Relaxed structures: ZrRu

Hydrostatic pressure was applied to ZrRu. The atoms and the lattice relaxed at each pressure.

ZrRu (Pm-3m), relaxed in RPBE (ABINIT):
{"group": "Pm-3m", "cell": {"a": 3.291}, "sites": [["Ru", "1a", 0, 0, 0], ["Zr", "1b", 0.5, 0.5, 0.5]]}

ZrRu (Pm-3m), at 5 GPa, relaxed in PBEsol (VASP):
{"group": "Pm-3m", "cell": {"a": 3.207}, "sites": [["Ru", "1a", 0, 0, 0], ["Zr", "1b", 0.5, 0.5, 0.5]]}

ZrRu (Pm-3m), at 5 GPa, relaxed in RPBE (ABINIT):
{"group": "Pm-3m", "cell": {"a": 3.261}, "sites": [["Ru", "1a", 0, 0, 0], ["Zr", "1b", 0.5, 0.5, 0.5]]}

ZrRu (Pm-3m), at 5 GPa, relaxed in MS2 (GPAW):
{"group": "Pm-3m", "cell": {"a": 3.221}, "sites": [["Ru", "1a", 0, 0, 0], ["Zr", "1b", 0.5, 0.5, 0.5]]}

ZrRu (Pm-3m), at 5 GPa, relaxed in revPBE (SIESTA):
{"group": "Pm-3m", "cell": {"a": 3.258}, "sites": [["Ru", "1a", 0, 0, 0], ["Zr", "1b", 0.5, 0.5, 0.5]]}

ZrRu (Pm-3m), at 10 GPa, relaxed in PBEsol (VASP):
{"group": "Pm-3m", "cell": {"a": 3.183}, "sites": [["Ru", "1a", 0, 0, 0], ["Zr", "1b", 0.5, 0.5, 0.5]]}

ZrRu (Pm-3m), at 10 GPa, relaxed in RPBE (ABINIT):
{"group": "Pm-3m", "cell": {"a": 3.235}, "sites": [["Ru", "1a", 0, 0, 0], ["Zr", "1b", 0.5, 0.5, 0.5]]}

ZrRu (Pm-3m), at 10 GPa, relaxed in MS2 (GPAW):
{"group": "Pm-3m", "cell": {"a": 3.197}, "sites": [["Ru", "1a", 0, 0, 0], ["Zr", "1b", 0.5, 0.5, 0.5]]}

ZrRu (Pm-3m), at 10 GPa, relaxed in revPBE (SIESTA):
{"group": "Pm-3m", "cell": {"a": 3.231}, "sites": [["Ru", "1a", 0, 0, 0], ["Zr", "1b", 0.5, 0.5, 0.5]]}

ZrRu (Pm-3m), at 20 GPa, relaxed in PBEsol (VASP):
{"group": "Pm-3m", "cell": {"a": 3.142}, "sites": [["Ru", "1a", 0, 0, 0], ["Zr", "1b", 0.5, 0.5, 0.5]]}

ZrRu (Pm-3m), at 20 GPa, relaxed in RPBE (ABINIT):
{"group": "Pm-3m", "cell": {"a": 3.189}, "sites": [["Ru", "1a", 0, 0, 0], ["Zr", "1b", 0.5, 0.5, 0.5]]}

ZrRu (Pm-3m), at 20 GPa, relaxed in MS2 (GPAW):
{"group": "Pm-3m", "cell": {"a": 3.155}, "sites": [["Ru", "1a", 0, 0, 0], ["Zr", "1b", 0.5, 0.5, 0.5]]}

ZrRu (Pm-3m), at 20 GPa, relaxed in revPBE (SIESTA):
{"group": "Pm-3m", "cell": {"a": 3.187}, "sites": [["Ru", "1a", 0, 0, 0], ["Zr", "1b", 0.5, 0.5, 0.5]]}
